Crystal record: Cd4PTe2Br (Pmm2)

The starting structure is that of Cd2SeTe (P-4m2), with Se replaced by equal parts of P and Br in one ordered arrangement.

We optimised the atoms and lattice with plane-wave PBE in Quantum ESPRESSO, keeping the symmetry. We then ran the hybrid HSE03 (VASP) and GLLB-SC (GPAW) on the result. For comparison we relaxed it with the machine-learned potential PET-OMat-S+D3(BJ).

Computing times, on virtual CPUs of a shared server
Method | k-points | One run
PBE (Quantum ESPRESSO) | 6×3×4 | 2.7 min on 6 CPUs
GLLB-SC (GPAW) | 6×3×4 | not given
HSE03 (VASP) | 3×2×3 | not given
PET-OMat-S+D3(BJ) | n/a | under 1 s on 1 CPU
One run is the wall time to compute the 8-atom cell from scratch, at fixed geometry with those k-points, plus any analysis of its bands, orbitals and charges, which differs between methods.

Spin-orbit coupling is left out of the properties listed below, though the crystal holds Te. The formation energy's elemental references include the Br2 molecule and orthorhombic P.

Property | Method and value
Band gap (eV) | PBE gives 0.26, HSE03 gives 0.83, GLLB-SC gives 0.89
Formation energy (eV/atom) | PBE gives −0.406, PET-OMat-S+D3(BJ) gives −0.339
Volume per atom (Å³) | PBE gives 34.06, PET-OMat-S+D3(BJ) gives 32.21
Bulk modulus (GPa) | PBE gives 26, PET-OMat-S+D3(BJ) gives 32
Harmonic-mean electron mass (m_e) | GLLB-SC gives 0.109
Harmonic-mean hole mass (m_e) | GLLB-SC gives 0.37
Shear modulus (GPa) | PBE gives 9, PET-OMat-S+D3(BJ) gives 10

The PBE gap is so narrow that the bands may be crossed or inverted.

At 0 K, PBE finds no imaginary vibration at the zone centre.

The crystal is orthorhombic (Pmm2). Its primitive cell in extended XYZ format, in Å:
8
Lattice="4.5574 0 0 0 9.3557 0 0 0 6.3911" pbc="T T T"
P 2.279 0 0.11
Br 2.279 4.678 0.056
Cd 0 0 1.236
Cd 2.279 7.497 4.824
Cd 0 4.678 1.794
Cd 2.279 1.858 4.824
Te 0 7.094 3.165
Te 0 2.261 3.165